Relaxed structures: Si3H

One point defect at a time was put into a sheet of Si3H: H vacancy; Si vacancy (site 2 of 3); Si vacancy (site 3 of 3). The perfect cell has 32 atoms. Its lattice was held, and the atoms relaxed.

A sheet of Si3H, relaxed in PBEsol (VASP):
32
Lattice="-3.8358 6.6438 0 -3.8358 -6.6438 0 0 0 23.0884" pbc="T T F"
H -3.836 -2.215 6.511
H -5.754 1.107 6.511
H -1.918 1.107 6.511
H -3.836 4.429 6.511
Si -3.836 -2.215 8.019
Si -5.754 1.107 8.019
Si -1.918 1.107 8.019
Si -3.836 4.429 8.019
Si -3.836 -4.429 8.783
Si -5.754 -1.107 8.783
Si -1.918 -1.107 8.783
Si -3.836 2.215 8.783
Si -3.836 -4.429 11.147
Si -5.754 -1.107 11.147
Si -1.918 -1.107 11.147
Si -3.836 2.215 11.147
Si -3.836 -2.215 11.941
Si -5.754 1.107 11.941
Si -1.918 1.107 11.941
Si -3.836 4.429 11.941
Si -3.836 -2.215 14.305
Si -5.754 1.107 14.305
Si -1.918 1.107 14.305
Si -3.836 4.429 14.305
Si -3.836 -4.429 15.07
Si -5.754 -1.107 15.07
Si -1.918 -1.107 15.07
Si -3.836 2.215 15.07
H -3.836 -4.429 16.577
H -5.754 -1.107 16.577
H -1.918 -1.107 16.577
H -3.836 2.215 16.577

A neutral H vacancy in a sheet of Si3H, 32-atom cell, spin-polarized, relaxed in PBEsol (VASP):
31
Lattice="-3.8358 6.6438 0 -3.8358 -6.6438 0 0 0 23.0884" pbc="T T F"
H -3.83 -2.211 6.512
H -5.754 1.107 6.508
H -1.918 1.1 6.512
H -3.842 4.433 6.512
Si -3.834 -2.213 8.019
Si -5.754 1.107 8.015
Si -1.918 1.105 8.019
Si -3.838 4.43 8.019
Si -3.836 -4.429 8.78
Si -5.754 -1.107 8.78
Si -1.918 -1.107 8.792
Si -3.836 2.214 8.78
Si -3.835 -4.43 11.145
Si -5.754 -1.106 11.145
Si -3.837 2.214 11.145
Si -1.918 -1.107 11.156
Si -3.839 -2.216 11.94
Si -5.754 1.107 11.94
Si -1.918 1.11 11.94
Si -3.833 4.428 11.94
Si -3.84 -2.217 14.313
Si -5.754 1.107 14.304
Si -1.918 1.112 14.313
Si -3.832 4.427 14.313
Si -1.918 -1.107 15.013
Si -3.832 -4.431 15.077
Si -5.754 -1.103 15.077
Si -3.839 2.213 15.077
H -3.83 -4.432 16.583
H -5.754 -1.101 16.583
H -3.841 2.211 16.583

A neutral Si vacancy (site 2 of 3) in a sheet of Si3H, 32-atom cell, spin-polarized, relaxed in PBEsol (VASP):
31
Lattice="-3.8358 6.6438 0 -3.8358 -6.6438 0 0 0 23.0884" pbc="T T F"
H -3.691 -2.298 6.634
H -1.918 1.107 6.573
H -5.754 1.275 6.634
H -3.981 4.346 6.634
Si -3.802 -2.234 8.138
Si -5.754 1.147 8.138
Si -1.918 1.107 8.079
Si -3.87 4.41 8.138
Si -5.754 -1.107 8.748
Si -3.868 -4.448 8.943
Si -1.918 -1.07 8.943
Si -3.804 2.196 8.943
Si -5.754 -1.107 11.094
Si -3.919 -4.477 11.313
Si -1.918 -1.011 11.313
Si -3.752 2.166 11.313
Si -3.86 -2.201 11.936
Si -5.754 1.079 11.936
Si -3.812 4.443 11.936
Si -1.918 1.107 13.065
Si -3.86 -2.201 14.275
Si -5.754 1.079 14.275
Si -3.812 4.443 14.275
Si -4.014 -4.532 14.65
Si -1.918 -0.901 14.65
Si -3.657 2.112 14.65
Si -5.754 -1.107 15.096
H -4.476 -4.799 16.061
H -1.918 -0.368 16.061
H -3.196 1.845 16.061
H -5.754 -1.107 16.601

A neutral Si vacancy (site 3 of 3) in a sheet of Si3H, 32-atom cell, spin-polarized, relaxed in PBEsol (VASP):
31
Lattice="-3.8358 6.6438 0 -3.8358 -6.6438 0 0 0 23.0884" pbc="T T F"
H -1.918 1.107 6.649
H -3.691 -2.298 6.71
H -5.754 1.275 6.71
H -3.981 4.345 6.71
Si -3.802 -2.234 8.214
Si -5.754 1.147 8.214
Si -1.918 1.107 8.155
Si -3.87 4.41 8.214
Si -5.754 -1.107 8.825
Si -3.868 -4.448 9.02
Si -1.918 -1.07 9.02
Si -3.804 2.196 9.02
Si -5.754 -1.107 11.171
Si -3.919 -4.477 11.389
Si -1.918 -1.011 11.389
Si -3.752 2.166 11.389
Si -3.86 -2.201 12.012
Si -5.754 1.079 12.012
Si -3.812 4.443 12.012
Si -1.918 1.107 13.141
Si -3.86 -2.201 14.352
Si -5.754 1.079 14.352
Si -3.812 4.443 14.352
Si -4.014 -4.532 14.726
Si -1.918 -0.901 14.726
Si -3.657 2.112 14.726
Si -5.754 -1.107 15.173
H -4.476 -4.799 16.137
H -1.918 -0.368 16.137
H -3.196 1.845 16.137
H -5.754 -1.107 16.678
